Relaxed structures: Al3InN4

Hydrostatic pressure was applied to Al3InN4. The atoms and the lattice relaxed at each pressure.

Al3InN4 (P-43m), at 1.5 GPa, relaxed in PBE (VASP):
{"group": "P-43m", "cell": {"a": 4.545}, "sites": [["Al", "3d", 0, 0, 0.5], ["In", "1b", 0.5, 0.5, 0.5], ["N", "4e", 0.2302, 0.2302, 0.7698]]}

Al3InN4 (P-43m), at 3 GPa, relaxed in PBE (VASP):
{"group": "P-43m", "cell": {"a": 4.533}, "sites": [["Al", "3d", 0, 0, 0.5], ["In", "1b", 0.5, 0.5, 0.5], ["N", "4e", 0.2302, 0.2302, 0.7698]]}

Al3InN4 (P-43m), at 4.5 GPa, relaxed in PBE (VASP):
{"group": "P-43m", "cell": {"a": 4.52}, "sites": [["Al", "3d", 0, 0, 0.5], ["In", "1b", 0.5, 0.5, 0.5], ["N", "4e", 0.2301, 0.2301, 0.7699]]}
